Relaxed structures: C7H10O5

In C7H10O5, every O atom was replaced by S, Se or Te. Each began in the structure of C7H10O5, and the atoms and the lattice relaxed within its symmetry.

C7H10O5 (P1), relaxed in BEEF-vdW (VASP):
22
Lattice="5.2069 -0.0113 -0.0468 -1.2607 5.3798 0.1985 -1.8089 -1.4136 7.1214" pbc="T T T"
O 1.306 0.727 0.456
C 0.623 0.877 1.613
H 1.377 3.419 1.62
O -0.565 0.605 1.731
H 2.51 1.061 2.584
C 1.529 3.011 2.62
C 1.505 1.463 2.695
H 2.474 3.392 3.02
O 0.415 3.452 3.427
C 0.961 1.217 4.103
H 0.301 0.348 4.161
C 0.265 2.534 4.518
H -0.805 2.415 4.696
O 2.074 1.046 5.023
H 2.81 -0.581 5.118
O 2 3.969 5.59
C 0.994 2.97 5.836
C 1.687 1.688 6.266
H 0.289 3.334 6.589
H -1.118 -0.982 6.845
H 1.013 1.037 6.827
H 2.593 1.861 6.848

C7H10Se5 (P1), relaxed in r2SCAN+rVV10 (our DFT code) (doubtful):
22
Lattice="5.9955 0.0407 -0.0088 -1.4043 7.0661 0.7091 -2.0765 -1.3647 6.6042" pbc="T T T"
Se 2.338 1.091 0.318
H 3.436 3.905 0.666
H 4.807 5.05 0.667
H 0.815 3.791 1.171
C 1.142 1.356 1.75
Se -0.423 0.525 1.913
C 1.115 3.801 2.222
H 1.858 4.583 2.386
H 2.758 2.468 2.582
C 1.665 2.424 2.685
Se -0.457 4.196 3.317
H 0.785 1.222 4.24
C 1.304 2.178 4.166
H 3.126 -0.443 4.809
C 0.419 3.269 4.798
Se 2.428 5.448 4.963
Se 2.915 2.051 5.331
H -0.393 2.785 5.352
C 1.189 4.132 5.799
H -0.688 -1.048 6.053
H 0.507 4.727 6.411
C 1.998 3.175 6.65

C7H10Se5 (P1), relaxed in BEEF-vdW (VASP):
22
Lattice="6.3291 -0.045 -0.1091 -1.5981 7.4713 0.6679 -2.2813 -1.5122 7.0725" pbc="T T T"
H 3.513 4.207 0.415
H 4.954 5.257 0.423
Se 2.417 1.136 0.537
H 0.733 3.812 1.32
C 1.149 1.397 1.944
Se -0.415 0.527 2.072
C 1.064 3.872 2.357
H 1.822 4.647 2.461
H 2.709 2.571 2.817
C 1.616 2.506 2.879
Se -0.494 4.359 3.468
H 0.639 1.356 4.426
C 1.206 2.282 4.362
H 3.307 -0.75 4.768
C 0.365 3.419 4.983
Se 2.517 5.512 5.151
H -0.467 2.977 5.541
Se 2.802 2.055 5.576
C 1.173 4.266 5.983
H 0.513 4.908 6.572
H -0.763 -1.195 6.743
C 1.918 3.276 6.869
